InGa4AlP6 (P3m1)

InGa4AlP6 was built from InGa4AlN6 (P3m1; itself made from GaN by substitution) by replacing N by P.

Method
The geometry is from PBE (VASP, 520 eV cutoff) under symmetry constraints. Single-point runs followed with the hybrid HSE06@PBE (GPAW). Values from the machine-learned potential MACE-MPA-0 follow a separate relaxation.

Computing times, on virtual CPUs of a shared server
Method | k-points | One run
PBE (VASP) | 8×8×2 | not given
HSE06@PBE (GPAW) | 5×5×1 | 2.1 min on 4 CPUs
MACE-MPA-0 | n/a | under 1 s on 1 CPU
One run is the wall time to compute the 12-atom cell from scratch, at fixed geometry with those k-points, plus any analysis of its bands, orbitals and charges, which differs between methods.

The formation energy's elemental references include orthorhombic P.

Structure
The crystal is trigonal (P3m1). Its primitive cell in POSCAR format:
InGa4AlP6
1.0
1.9668 -3.4066 0
1.9668 3.4066 0
0 0 19.4754
P Al Ga In
6 1 4 1
Direct
0.3333 0.6667 0.2823
0.6667 0.3333 0.12
0.3333 0.6667 0.6293
0.6667 0.3333 0.467
0.3333 0.6667 0.9565
0.6667 0.3333 0.7931
0.3333 0.6667 0.5064
0.3333 0.6667 0.1601
0.6667 0.3333 0.6701
0.3333 0.6667 0.8334
0.6667 0.3333 0.9969
0.6667 0.3333 0.3349

Properties
Property | Method and value
Band gap (eV) | PBE gives 0.93, HSE06@PBE gives 1.66
Formation energy (eV/atom) | PBE gives −0.398, MACE-MPA-0 gives −0.405
Volume per atom (Å³) | PBE gives 21.75, MACE-MPA-0 gives 21.89
Bulk modulus (GPa) | MACE-MPA-0 gives 79
Harmonic-mean electron mass (m_e) | PBE gives 0.190
Harmonic-mean hole mass (m_e) | PBE gives 0.32

In PBE the gap is direct; the valence edge is mainly P p; the conduction edge is mainly Ga s and P s.

Stability
At 0 K, MACE-MPA-0 finds no imaginary vibration in a supercell of 48 atoms.